Relaxed structures: MgHgS2

One point defect at a time was put into MgHgS2: S vacancy; Mg interstitial. The perfect cell has 32 atoms. Its lattice was held, and the atoms relaxed.

A neutral S vacancy in MgHgS2 (P-4m2), 32-atom cell, relaxed in PBE:
{"group": "Fmm2", "cell": {"a": 16.623, "b": 16.623, "c": 11.519}, "sites": [["Hg", "8d", 0.0845, 0, 0.8486], ["Hg", "8d", 0.133, 0, 0.3684], ["Hg", "16e", 0.1292, 0.243, 0.8822], ["Mg", "8c", 0, 0.1242, 0.1291], ["Mg", "8c", 0, 0.1449, 0.6092], ["Mg", "16e", 0.2491, 0.1223, 0.1277], ["S", "4a", 0, 0, 0.2485], ["S", "8b", 0.25, 0.25, 0.2416], ["S", "8c", 0, 0.2478, 0.2499], ["S", "8d", 0.2352, 0, 0.7494], ["S", "16e", 0.1237, 0.1192, 0.0107], ["S", "16e", 0.1261, 0.1242, 0.5089]]}

A neutral Mg interstitial in MgHgS2 (P-4m2), 32-atom cell, relaxed in PBE:
{"group": "Fmm2", "cell": {"a": 16.623, "b": 16.623, "c": 11.519}, "sites": [["Hg", "4a", 0, 0, 0.0169], ["Hg", "4a", 0, 0, 0.4918], ["Hg", "8b", 0.25, 0.25, 0.4931], ["Hg", "8c", 0, 0.2266, 0.9946], ["Hg", "8d", 0.2369, 0, 0.0066], ["Mg", "4a", 0, 0, 0.7868], ["Mg", "16e", 0.126, 0.1241, 0.2619], ["Mg", "16e", 0.1346, 0.1325, 0.7364], ["S", "8c", 0, 0.1195, 0.6454], ["S", "8c", 0, 0.1361, 0.1623], ["S", "8d", 0.1294, 0, 0.3771], ["S", "8d", 0.1492, 0, 0.8242], ["S", "16e", 0.1242, 0.2482, 0.8686], ["S", "16e", 0.2404, 0.1284, 0.1272]]}
